Relaxed structures: In5PAs2Sb2

The amount of Al in In5PAs2Sb2 was varied, by putting it in place of one In atom (next to 2 P and 2 Sb) in cells of 20 and 10 atoms. In each cell the atoms and the lattice relaxed.

In5PAs2Sb2 (Imm2), relaxed in rev-vdW-DF2 (VASP):
{"group": "Imm2", "cell": {"a": 4.443, "b": 22.18, "c": 6.277}, "sites": [["As", "4d", 0, 0.1982, 0.0004], ["In", "2b", 0, 0.5, 0.2715], ["In", "4d", 0, 0.0958, 0.2283], ["In", "4d", 0, 0.2928, 0.2615], ["P", "2a", 0, 0, 0.9947], ["Sb", "4d", 0, 0.3979, 0.0017]]}

In5PAs2Sb2 (Imm2), relaxed in r2SCAN+SOC (our DFT code):
{"group": "Imm2", "cell": {"a": 4.416, "b": 22.057, "c": 6.245}, "sites": [["As", "4d", 0, 0.1987, 0.0005], ["In", "2b", 0, 0.5, 0.2719], ["In", "4d", 0, 0.0964, 0.2276], ["In", "4d", 0, 0.2932, 0.2617], ["P", "2a", 0, 0, 0.9956], ["Sb", "4d", 0, 0.3981, 0.0015]]}

In5PAs2Sb2 (Imm2), relaxed in mBEEF (VASP):
{"group": "Imm2", "cell": {"a": 4.412, "b": 22.096, "c": 6.247}, "sites": [["As", "4d", 0, 0.1989, 0.0004], ["In", "2b", 0, 0.5, 0.273], ["In", "4d", 0, 0.0967, 0.2285], ["In", "4d", 0, 0.2939, 0.2591], ["P", "2a", 0, 0, 0.9978], ["Sb", "4d", 0, 0.3987, 0.0017]]}

In5PAs2Sb2 (Imm2), relaxed in HSE06 (VASP):
{"group": "Imm2", "cell": {"a": 4.41, "b": 22.026, "c": 6.238}, "sites": [["As", "4d", 0, 0.1988, 0.0004], ["In", "2b", 0, 0.5, 0.2719], ["In", "4d", 0, 0.0964, 0.228], ["In", "4d", 0, 0.2933, 0.2613], ["P", "2a", 0, 0, 0.9959], ["Sb", "4d", 0, 0.3982, 0.0013]]}

In5PAs2Sb2 (Imm2), relaxed in HSE12 (VASP):
{"group": "Imm2", "cell": {"a": 4.394, "b": 21.967, "c": 6.224}, "sites": [["As", "4d", 0, 0.1988, 0.9995], ["In", "2b", 0, 0.5, 0.7283], ["In", "4d", 0, 0.0965, 0.7721], ["In", "4d", 0, 0.2933, 0.7387], ["P", "2a", 0, 0, 0.004], ["Sb", "4d", 0, 0.3982, 0.9986]]}

In5PAs2Sb2 (Imm2), relaxed in LDA (CP2K):
{"group": "Imm2", "cell": {"a": 4.366, "b": 21.796, "c": 6.165}, "sites": [["As", "4d", 0, 0.1984, 0.9998], ["In", "2b", 0, 0.5, 0.7282], ["In", "4d", 0, 0.0962, 0.7715], ["In", "4d", 0, 0.2932, 0.7389], ["P", "2a", 0, 0, 0.0047], ["Sb", "4d", 0, 0.3981, 0.9984]]}

Al substituting for In (next to 2 P and 2 Sb) in In5PAs2Sb2 (Imm2), 10% Al, relaxed in r2SCAN (our DFT code):
20
Lattice="4.3792 0 -6.1999 4.379 0 6.1997 2.1895 -10.9688 3.0999" pbc="T T T"
In 4.379 -6.412 -1.638
In 4.38 -2.073 -1.408
Sb 4.38 -8.711 -0.013
As 4.379 -4.336 -0.017
P 0.101 0 0.107
P 4.276 0 0.114
Al 2.188 0 1.377
In 6.569 0 1.44
In 6.568 -4.557 1.462
In 2.19 -4.475 1.495
In 6.569 -8.896 1.691
Sb 2.189 -2.094 3.042
As 2.19 -6.595 3.077
As 6.568 -6.633 3.083
Sb 6.57 -2.258 3.087
In 4.379 -6.494 4.595
In 4.379 -2.092 4.793
Sb 4.379 -8.874 6.142
As 4.38 -4.374 6.177
In 6.569 -8.877 7.893

Al substituting for In (next to 2 P and 2 Sb) in In5PAs2Sb2 (Imm2), 10% Al, relaxed in PBEsol (our DFT code):
20
Lattice="4.3566 0 -6.1806 4.3554 0 6.1798 2.1777 -10.9277 3.0899" pbc="T T T"
In 4.356 -6.383 -1.633
In 4.358 -2.059 -1.402
Sb 4.357 -8.674 -0.015
As 4.355 -4.314 -0.018
P 0.092 0 0.107
P 4.261 0 0.114
Al 2.176 0 1.368
In 6.534 0 1.436
In 2.178 -4.462 1.491
In 6.534 -4.545 1.457
In 6.536 -8.868 1.688
Sb 2.177 -2.09 3.029
As 2.179 -6.576 3.065
As 6.533 -6.614 3.072
Sb 6.535 -2.253 3.075
In 4.356 -6.465 4.581
In 4.355 -2.078 4.781
Sb 4.355 -8.837 6.119
As 4.356 -4.352 6.155
In 6.533 -8.849 7.871

Al substituting for In (next to 2 P and 2 Sb) in In5PAs2Sb2 (Imm2), 10% Al, relaxed in rev-vdW-DF2 (VASP):
20
Lattice="4.3984 0 -6.2418 4.3974 0 6.241 2.1987 -11.0366 3.1205" pbc="T T T"
In 4.397 -6.441 -1.651
In 4.4 -2.071 -1.419
Sb 4.399 -8.756 -0.016
As 4.395 -4.351 -0.02
P 0.102 0 0.115
P 4.293 0 0.121
Al 2.197 0 1.378
In 6.596 -4.595 1.47
In 2.199 -4.505 1.51
In 6.597 0 1.458
In 6.599 -8.965 1.702
As 6.594 -6.685 3.1
As 2.2 -6.645 3.095
Sb 6.598 -2.28 3.105
Sb 2.199 -2.104 3.058
In 4.398 -6.531 4.63
In 4.398 -2.092 4.826
Sb 4.397 -8.933 6.179
As 4.399 -4.392 6.215
In 6.596 -8.945 7.946

Al substituting for In (next to 2 P and 2 Sb) in In5PAs2Sb2 (Imm2), 10% Al, relaxed in r2SCAN+SOC (our DFT code):
20
Lattice="4.3785 0 -6.1992 4.3784 0 6.1991 2.1892 -10.9669 3.0995" pbc="T T T"
In 4.378 -6.411 -1.637
In 4.379 -2.073 -1.408
Sb 4.38 -8.71 -0.013
As 4.378 -4.336 -0.017
P 0.101 0 0.106
P 4.276 0 0.113
Al 2.187 0 1.376
In 6.568 0 1.44
In 6.567 -4.555 1.462
In 2.19 -4.474 1.495
In 6.569 -8.894 1.691
Sb 2.189 -2.094 3.042
As 2.19 -6.594 3.077
As 6.567 -6.631 3.083
Sb 6.569 -2.257 3.086
In 4.379 -6.493 4.594
In 4.378 -2.092 4.793
Sb 4.378 -8.873 6.141
As 4.379 -4.373 6.176
In 6.568 -8.875 7.892

Al substituting for In (next to 2 P and 2 Sb) in In5PAs2Sb2 (Imm2), 10% Al, relaxed in mBEEF (VASP):
20
Lattice="4.3716 0 -6.1976 4.3829 0 6.2055 2.1914 -10.9682 3.1028" pbc="T T T"
In 4.346 -6.439 -1.648
In 4.379 -2.066 -1.411
Sb 4.386 -8.718 -0.006
As 4.356 -4.343 -0.03
P 0.126 0 0.115
P 4.289 0 0.123
Al 2.208 0 1.386
In 2.178 -4.454 1.508
In 6.538 -4.529 1.455
In 6.589 0 1.457
In 6.57 -8.902 1.692
As 2.185 -6.598 3.079
As 6.548 -6.625 3.073
Sb 6.577 -2.25 3.097
Sb 2.201 -2.086 3.058
In 4.369 -6.514 4.611
In 4.39 -2.078 4.793
Sb 4.392 -8.883 6.161
As 4.377 -4.37 6.182
In 6.582 -8.89 7.896

Al substituting for In (next to 2 P and 2 Sb) in In5PAs2Sb2 (Imm2), 10% Al, relaxed in HSE06 (VASP):
20
Lattice="4.3688 0 -6.1975 4.369 0 6.1977 2.1845 -10.9616 3.0988" pbc="T T T"
In 4.368 -6.412 -1.634
In 4.369 -2.073 -1.407
Sb 4.37 -8.708 -0.014
As 4.369 -4.335 -0.018
P 0.098 0 0.102
P 4.27 0 0.109
Al 2.183 0 1.379
In 6.554 0 1.442
In 2.185 -4.471 1.495
In 6.553 -4.549 1.465
In 6.553 -8.889 1.692
Sb 2.184 -2.095 3.042
As 2.185 -6.591 3.074
As 6.554 -6.627 3.08
Sb 6.555 -2.254 3.085
In 4.369 -6.491 4.594
In 4.369 -2.091 4.792
Sb 4.368 -8.867 6.141
As 4.369 -4.371 6.173
In 6.554 -8.871 7.891

Al substituting for In (next to 2 P and 2 Sb) in In5PAs2Sb2 (Imm2), 10% Al, relaxed in HSE12 (VASP):
20
Lattice="4.3546 0 -6.1797 4.355 0 6.1799 2.1775 -10.9305 3.0899" pbc="T T T"
In 4.354 -6.395 -1.629
In 4.354 -2.069 -1.402
Sb 4.356 -8.684 -0.014
As 4.355 -4.324 -0.018
P 0.097 0 0.1
P 4.258 0 0.107
Al 2.176 0 1.377
In 6.533 0 1.436
In 2.178 -4.458 1.491
In 6.532 -4.535 1.461
In 6.532 -8.861 1.688
Sb 2.177 -2.091 3.033
As 2.178 -6.571 3.066
As 6.533 -6.606 3.072
Sb 6.533 -2.246 3.076
In 4.355 -6.472 4.58
In 4.355 -2.087 4.779
Sb 4.354 -8.839 6.123
As 4.355 -4.36 6.156
In 6.533 -8.843 7.869

Al substituting for In (next to 2 P and 2 Sb) in In5PAs2Sb2 (Imm2), 10% Al, relaxed in LDA (CP2K):
20
Lattice="4.326 0 -6.1317 4.325 0 6.131 2.1625 -10.8476 3.0655" pbc="T T T"
In 4.326 -6.343 -1.615
In 4.328 -2.046 -1.395
Sb 4.326 -8.617 -0.015
As 4.325 -4.283 -0.017
P 0.095 0 0.106
P 4.228 0 0.112
Al 2.161 0 1.365
In 6.488 0 1.419
In 6.488 -4.505 1.451
In 2.163 -4.426 1.481
In 6.49 -8.802 1.67
As 6.487 -6.565 3.048
As 2.163 -6.527 3.042
Sb 2.162 -2.073 3.006
Sb 6.489 -2.231 3.05
In 4.326 -6.422 4.547
In 4.324 -2.065 4.738
Sb 4.325 -8.774 6.071
As 4.326 -4.32 6.107
In 6.487 -8.783 7.804

Al substituting for In (next to 2 P and 2 Sb) in In5PAs2Sb2 (Imm2), 20% Al, relaxed in r2SCAN (our DFT code):
10
Lattice="-4.3392 0 0 0 0 -6.1618 2.1696 -10.9173 -3.0809" pbc="T T T"
In 0 -6.448 -7.768
Sb 0 -8.814 -6.225
As 0 -4.332 -6.2
P 0 0 -5.976
Al -2.17 0 -4.767
In -2.17 -4.469 -4.687
In -2.17 -8.871 -4.474
As -2.17 -6.586 -3.119
Sb -2.17 -2.103 -3.144
In 0 -2.047 -1.393

Al substituting for In (next to 2 P and 2 Sb) in In5PAs2Sb2 (Imm2), 20% Al, relaxed in PBEsol (our DFT code):
10
Lattice="-4.3244 0 0 0 0 -6.1308 2.1622 -10.8715 -3.0654" pbc="T T T"
In 0 -6.417 -7.728
Sb 0 -8.775 -6.194
As 0 -4.307 -6.168
P 0 0 -5.946
In -2.162 -4.454 -4.662
Al -2.162 0 -4.749
In -2.162 -8.839 -4.451
As -2.162 -6.564 -3.102
Sb -2.162 -2.097 -3.128
In 0 -2.032 -1.386

Al substituting for In (next to 2 P and 2 Sb) in In5PAs2Sb2 (Imm2), 20% Al, relaxed in rev-vdW-DF2 (VASP):
10
Lattice="-4.361 0 0 0 0 -6.192 2.1805 -10.9783 -3.096" pbc="T T T"
In 0 -6.48 -7.802
Sb 0 -8.865 -6.258
As 0 -4.345 -6.231
P 0 0 -5.997
Al -2.18 0 -4.797
In -2.18 -4.498 -4.706
In -2.18 -8.933 -4.498
Sb -2.18 -2.114 -3.162
As -2.18 -6.633 -3.135
In 0 -2.045 -1.402

Al substituting for In (next to 2 P and 2 Sb) in In5PAs2Sb2 (Imm2), 20% Al, relaxed in r2SCAN+SOC (our DFT code):
10
Lattice="-4.3385 0 0 0 0 -6.1614 2.1693 -10.9161 -3.0807" pbc="T T T"
In 0 -6.448 -7.767
Sb 0 -8.813 -6.224
As 0 -4.331 -6.2
P 0 0 -5.977
Al -2.169 0 -4.767
In -2.169 -4.468 -4.687
In -2.169 -8.869 -4.474
As -2.169 -6.585 -3.119
Sb -2.169 -2.103 -3.144
In 0 -2.047 -1.393

Al substituting for In (next to 2 P and 2 Sb) in In5PAs2Sb2 (Imm2), 20% Al, relaxed in mBEEF (VASP):
10
Lattice="-4.3302 0 0 0 0 -6.1699 2.1651 -10.9168 -3.0849" pbc="T T T"
In 0 -6.456 -7.764
Sb 0 -8.82 -6.233
As 0 -4.332 -6.204
P 0 0 -5.996
Al -2.165 0 -4.783
In -2.165 -4.461 -4.68
In -2.165 -8.865 -4.487
As -2.165 -6.585 -3.119
Sb -2.165 -2.096 -3.148
In 0 -2.052 -1.402

Al substituting for In (next to 2 P and 2 Sb) in In5PAs2Sb2 (Imm2), 20% Al, relaxed in HSE06 (VASP):
10
Lattice="-4.3323 0 0 0 0 -6.1521 2.1662 -10.9004 -3.0761" pbc="T T T"
In 0 -6.44 -7.755
Sb 0 -8.8 -6.213
As 0 -4.325 -6.19
P 0 0 -5.971
Al -2.166 0 -4.758
In -2.166 -4.46 -4.679
In -2.166 -8.857 -4.468
As -2.166 -6.575 -3.114
Sb -2.166 -2.1 -3.137
In 0 -2.044 -1.392

Al substituting for In (next to 2 P and 2 Sb) in In5PAs2Sb2 (Imm2), 20% Al, relaxed in HSE12 (VASP):
10
Lattice="-4.3193 0 0 0 0 -6.1395 2.1597 -10.8757 -3.0698" pbc="T T T"
In 0 -6.425 -7.739
Sb 0 -8.779 -6.201
As 0 -4.317 -6.177
P 0 0 -5.962
In -2.16 -4.45 -4.67
Al -2.16 0 -4.748
In -2.16 -8.834 -4.458
As -2.16 -6.559 -3.107
Sb -2.16 -2.097 -3.131
In 0 -2.042 -1.389

Al substituting for In (next to 2 P and 2 Sb) in In5PAs2Sb2 (Imm2), 20% Al, relaxed in LDA (CP2K):
10
Lattice="-4.2949 0 0 0 0 -6.0819 2.1475 -10.7916 -3.041" pbc="T T T"
In 0 -6.375 -7.664
Sb 0 -8.713 -6.145
As 0 -4.276 -6.118
P 0 0 -5.897
Al -2.147 0 -4.707
In -2.147 -4.416 -4.623
In -2.147 -8.774 -4.421
As -2.147 -6.516 -3.077
Sb -2.147 -2.078 -3.104
In 0 -2.018 -1.38
